Relaxed structures: Ti2ZnN

A uniaxial stress strained Ti2ZnN along [1-100]. Positive strain is tensile. Indices refer to the conventional cell of the ordered crystal (R-3m). The atoms and the rest of the lattice relaxed, so that the only stress is the imposed one.

Ti2ZnN (R-3m), relaxed in PBEsol (VASP):
{"group": "R-3m", "cell": {"a": 2.976, "c": 19.861}, "sites": [["N", "3b", 0, 0, 0.5], ["Ti", "6c", 0, 0, 0.2235], ["Zn", "3a", 0, 0, 0]]}

Ti2ZnN (R-3m), +0.8% uniaxial strain along [1-100], relaxed in r2SCAN (VASP):
{"group": "C2/m", "cell": {"a": 5.234, "b": 2.995, "c": 6.86, "beta": 104.47}, "sites": [["N", "2d", 0, 0.5, 0.5], ["Ti", "4i", 0.2229, 0, 0.6716], ["Zn", "2a", 0, 0, 0]]}

Ti2ZnN (R-3m), +0.8% uniaxial strain along [1-100], relaxed in PBEsol (VASP):
{"group": "C2/m", "cell": {"a": 5.196, "b": 2.972, "c": 6.815, "beta": 104.38}, "sites": [["N", "2d", 0, 0.5, 0.5], ["Ti", "4i", 0.2223, 0, 0.6703], ["Zn", "2a", 0, 0, 0]]}

Ti2ZnN (R-3m), +1.6% uniaxial strain along [1-100], relaxed in r2SCAN (VASP):
{"group": "C2/m", "cell": {"a": 5.276, "b": 2.991, "c": 6.84, "beta": 104.39}, "sites": [["N", "2d", 0, 0.5, 0.5], ["Ti", "4i", 0.2218, 0, 0.6713], ["Zn", "2a", 0, 0, 0]]}

Ti2ZnN (R-3m), +1.6% uniaxial strain along [1-100], relaxed in PBEsol (VASP):
{"group": "C2/m", "cell": {"a": 5.238, "b": 2.969, "c": 6.792, "beta": 104.25}, "sites": [["N", "2d", 0, 0.5, 0.5], ["Ti", "4i", 0.2212, 0, 0.67], ["Zn", "2a", 0, 0, 0]]}

Ti2ZnN (R-3m), +2.4% uniaxial strain along [1-100], relaxed in r2SCAN (VASP):
{"group": "C2/m", "cell": {"a": 5.317, "b": 2.987, "c": 6.821, "beta": 104.32}, "sites": [["N", "2d", 0, 0.5, 0.5], ["Ti", "4i", 0.2207, 0, 0.671], ["Zn", "2a", 0, 0, 0]]}

Ti2ZnN (R-3m), +2.4% uniaxial strain along [1-100], relaxed in PBEsol (VASP):
{"group": "C2/m", "cell": {"a": 5.279, "b": 2.965, "c": 6.771, "beta": 104.15}, "sites": [["N", "2d", 0, 0.5, 0.5], ["Ti", "4i", 0.2201, 0, 0.6697], ["Zn", "2a", 0, 0, 0]]}

Ti2ZnN (R-3m), +2.4% uniaxial strain along [1-100], other dimensions held, relaxed in r2SCAN (VASP):
{"group": "C2/m", "cell": {"a": 5.317, "b": 2.998, "c": 6.892, "beta": 104.9}, "sites": [["N", "2d", 0, 0.5, 0.5], ["Ti", "4i", 0.2225, 0, 0.67], ["Zn", "2a", 0, 0, 0]]}

Ti2ZnN (R-3m), +2.4% uniaxial strain along [1-100], other dimensions held, relaxed in PBEsol (VASP):
{"group": "C2/m", "cell": {"a": 5.279, "b": 2.976, "c": 6.85, "beta": 104.88}, "sites": [["N", "2d", 0, 0.5, 0.5], ["Ti", "4i", 0.2224, 0, 0.6686], ["Zn", "2a", 0, 0, 0]]}
